Relaxed structures: Sb6SSe2Te6

Sheets with different numbers of (001) layers were taken from layered Sb6SSe2Te6, stacked as in the bulk. Indices refer to the conventional cell of the ordered crystal (Cm). On the hexagonal axes of the simpler crystal in which S and Se aren't told apart, (001) is of the type {0001}. Each sheet stands free in vacuum, and its atoms and in-plane lattice relaxed.

A sheet of Sb6SSe2Te6 (Cm), 1 layer, relaxed in PBE+D3(BJ) (VASP):
15
Lattice="7.183 -0.0006 0 -3.591 6.221 0 0 0 20.2758" pbc="T T F"
Se 4.789 0 6.489
Se 1.197 2.073 6.489
S -2.394 4.147 6.668
Sb -1.213 2.101 7.948
Sb 2.427 4.147 7.948
Sb -1.213 6.193 7.948
Te -0.008 0.014 9.983
Te 3.583 2.059 9.983
Te 0.017 4.147 9.983
Sb 4.789 0 12.017
Sb 1.197 2.073 12.017
Sb -2.394 4.147 12.001
Te -1.201 2.08 13.787
Te 2.402 4.147 13.787
Te -1.2 6.215 13.787

A sheet of Sb6SSe2Te6 (Cm), 2 layers, relaxed in PBE+D3(BJ) (VASP):
30
Lattice="7.2043 -0.0005 0 -3.6016 6.2393 0 0 0 29.9677" pbc="T T F"
Se 1.202 2.076 6.461
Se 1.204 6.236 6.461
S -2.4 4.158 6.64
Sb -1.215 2.104 7.914
Sb 2.437 4.157 7.914
Sb -1.216 6.208 7.914
Te -0.007 0.011 9.944
Te 3.596 2.062 9.941
Te 0.019 4.156 9.941
Sb 1.205 2.081 11.973
Sb -2.397 4.152 11.958
Sb 1.198 6.236 11.973
Te -1.195 2.07 13.74
Te 2.417 4.168 13.74
Te -1.215 6.231 13.74
Se 3.605 2.074 16.223
Se 0.004 4.155 16.223
S -3.599 6.235 16.397
Sb 1.185 2.043 17.699
Sb -2.417 4.187 17.699
Sb 1.241 6.234 17.699
Te -1.208 2.093 19.712
Te 2.395 4.137 19.712
Te -1.178 6.234 19.712
Sb 3.605 2.075 21.738
Sb 0.003 4.155 21.738
Sb -3.599 6.235 21.729
Te 1.2 2.068 23.503
Te -2.402 4.162 23.503
Te 1.212 6.234 23.503
